Relaxed structures: TiSi2

One point defect at a time was put into TiSi2: Si vacancy; Ti-on-Si antisite; Ti vacancy. The perfect cell has 36 atoms. Its lattice was held, and the atoms relaxed.

A neutral Si vacancy in TiSi2 (Fddd), 36-atom cell, relaxed in PBEsol (VASP):
35
Lattice="0 8.1818 0 7.1429 0 4.249 7.1429 0 -4.249" pbc="T T T"
Si 8.351 0.684 -2.105
Ti 5.952 2.034 -2.124
Ti 10.713 2.04 -2.114
Si 3.576 3.382 -2.12
Si 8.329 3.382 -2.129
Si 5.952 4.805 -2.124
Si 10.697 4.824 -2.108
Ti 8.354 6.165 -2.101
Si 5.952 7.469 -2.124
Ti 2.381 0.013 0
Si 9.524 1.229 0
Si 0.014 1.354 0.002
Si 4.748 1.354 -0.002
Si 7.145 2.745 -0.002
Si 11.903 2.745 0.002
Si 2.381 2.76 0
Ti 4.764 4.108 0.007
Ti 9.524 4.06 0
Si 2.381 5.43 0
Si 7.196 5.459 0.013
Si 11.851 5.459 -0.013
Si 0.017 6.854 0
Si 4.745 6.854 0
Ti 7.129 8.174 -0.003
Ti 11.919 8.174 0.003
Si 5.952 0.706 2.124
Si 10.697 0.684 2.105
Ti 8.335 2.04 2.114
Si 5.952 3.381 2.124
Si 8.351 4.824 2.108
Ti 5.952 6.127 2.124
Ti 10.694 6.165 2.101
Si 3.567 7.466 2.119
Si 8.338 7.466 2.13
Ti 7.141 4.108 4.242

A neutral Ti-on-Si antisite in TiSi2 (Fddd), 36-atom cell, relaxed in PBEsol (VASP):
36
Lattice="0 8.1818 0 7.1429 0 4.249 7.1429 0 -4.249" pbc="T T T"
Si 8.309 3.367 -2.15
Ti 8.304 6.13 -2.19
Si 8.35 0.655 -2.107
Ti 5.952 2.016 -2.124
Ti 10.712 2.085 -2.121
Si 3.596 3.367 -2.099
Si 5.952 4.779 -2.124
Si 10.674 4.851 -2.083
Ti 3.601 6.13 -2.059
Si 5.952 7.45 -2.124
Ti 2.381 0.034 0
Ti 7.113 0.016 0.009
Ti 11.935 0.016 -0.009
Si 0.006 1.349 -0.003
Si 4.756 1.349 0.003
Si 9.524 1.268 0
Si 2.381 2.772 0
Si 7.122 2.754 -0.004
Si 11.926 2.754 0.004
Ti 9.524 3.958 0
Ti 4.762 4.119 0.024
Si 2.381 5.445 0
Si 7.158 5.455 -0.027
Si 11.89 5.455 0.027
Ti 9.524 6.724 0
Si 4.764 6.867 0.026
Si 5.952 0.715 2.124
Si 10.697 0.655 2.107
Ti 8.336 2.085 2.121
Si 5.952 3.38 2.124
Si 8.374 4.851 2.083
Ti 5.952 6.124 2.124
Si 3.569 7.52 2.096
Si 8.336 7.52 2.153
Ti 7.143 4.119 4.225
Si 7.14 6.867 4.223

A neutral Ti vacancy in TiSi2 (Fddd), 36-atom cell, relaxed in PBEsol (VASP):
{"group": "C222", "cell": {"a": 8.498, "b": 14.286, "c": 8.182}, "sites": [["Si", "4i", 0, 0, 0.1601], ["Si", "4j", 0, 0.5, 0.3389], ["Si", "4k", 0.25, 0.25, 0.5852], ["Si", "4k", 0.25, 0.25, 0.9144], ["Si", "8l", 0.0013, 0.333, 0.1655], ["Si", "8l", 0.0016, 0.1668, 0.6641], ["Si", "8l", 0.2414, 0.0777, 0.4218], ["Si", "8l", 0.2499, 0.0832, 0.0907], ["Ti", "2b", 0, 0.5, 0], ["Ti", "4g", 0, 0.167, 0], ["Ti", "4h", 0, 0.3338, 0.5], ["Ti", "4k", 0.25, 0.25, 0.2552], ["Ti", "8l", 0.2483, 0.4166, 0.7542]]}
